Crystal record: Ca2Pb3O8 (C2/m)

This crystal was modelled from Ca2Ge3O8 (C2/m) by replacing Ge by Pb.

The geometry is from r2SCAN (our DFT code, 500 eV cutoff) under symmetry constraints. Single-point runs followed with the hybrid HSE06 (our DFT code). Values from PBEsol (our DFT code) follow a separate relaxation.

Computing times, on virtual CPUs of a shared AMD EPYC server
Method | k-points | One run
r2SCAN (our DFT code) | 5×5×6 | 92 s on 1 CPU
PBEsol (our DFT code) | 5×5×6 | 50 s on 1 CPU
r2SCAN (our DFT code, second run) | 5×5×6 | 40 s on 1 CPU
HLE17 (VASP) | 5×5×6 | not given
HSE06 (our DFT code) | 3×3×3 | 50 s on 1 CPU
HISS+SOC (our DFT code) | 3×3×3 | 3.4 min on 4 CPUs
One run is the wall time to compute the 13-atom cell from scratch, at fixed geometry with those k-points, plus any analysis of its bands, orbitals and charges, which differs between methods.

Spin-orbit coupling is left out of the properties listed below, though the crystal holds Pb.

The crystal is monoclinic (C2/m). Its primitive cell in POSCAR format:
Ca2Pb3O8
1.0
5.7736 -3.3121 -0.1227
5.7736 3.3121 -0.1227
-1.8794 0 5.2259
O Ca Pb
8 2 3
Direct
0.1068 0.1068 0.4218
0.8932 0.8932 0.5782
0.3911 0.3911 0.5731
0.6089 0.6089 0.4269
0.8955 0.3366 0.903
0.1045 0.6634 0.097
0.6634 0.1045 0.097
0.3366 0.8955 0.903
0.2804 0.2804 0.8492
0.7196 0.7196 0.1508
0 0 0
0.7378 0.2622 0.5
0.2622 0.7378 0.5

Ca has 6 O at 2.32 to 2.50 Å; Pb has 6 O at 2.14 to 2.26 Å.

Property | r2SCAN | HSE06 | PBEsol
Band gap (eV) | 1.64 | 2.55 | 1.22
Formation energy (eV/atom) | −1.718 | n/a | −1.610
Volume per atom (Å³) | 15.26 | n/a | 15.18
Mean static permittivity | 11.2 | n/a | 11.9
Bulk modulus (GPa) | n/a | n/a | 97
Harmonic-mean electron mass (m_e) | 0.362 | n/a | 0.340

In r2SCAN the gap is indirect; the valence edge is mainly O p; the conduction edge is mainly O p, Pb s and Ca s.

At 0 K, r2SCAN finds no imaginary vibration at the zone centre.